Relaxed structures: Al3As2Sb

Films of Al3As2Sb with (11-20) faces were cut to different thicknesses. Each has the bulk's composition, and bare surfaces. Indices refer to the conventional cell of the ordered crystal (P3m1). On the cubic axes of the simpler crystal in which As and Sb aren't told apart, (11-20) is of the type {110}. The in-plane lattice was held at the bulk's, and all atoms relaxed.

The (11-20) surface of Al3As2Sb (P3m1), 10.3 Å film, relaxed in PBEsol (VASP):
30
Lattice="10.1386 0 0 0 7.1546 0 0 0 21.258" pbc="T T F"
Sb 3.365 1.079 5.984
As 9.998 3.546 6.395
As 6.802 5.932 6.416
Al 2.23 3.278 6.875
Al 5.797 0.906 7.081
Al 9.103 5.695 7.137
Al 2.519 0.175 8.368
Al 9.355 2.499 8.533
Sb 3.474 4.883 8.501
Al 6.141 4.88 8.548
As 0.055 0.146 8.608
As 6.878 2.491 8.606
Sb 3.438 1.256 10.629
Al 6.114 1.273 10.629
Al 2.433 3.698 10.629
As 10.096 3.658 10.629
As 6.906 6.041 10.629
Al 9.4 6.067 10.629
As 0.055 0.146 12.65
As 6.878 2.491 12.652
Al 9.355 2.499 12.725
Al 6.141 4.88 12.71
Sb 3.474 4.883 12.757
Al 2.519 0.175 12.89
Al 9.103 5.695 14.121
Al 5.797 0.906 14.177
Al 2.23 3.278 14.383
As 6.802 5.932 14.842
As 9.998 3.546 14.863
Sb 3.365 1.079 15.274
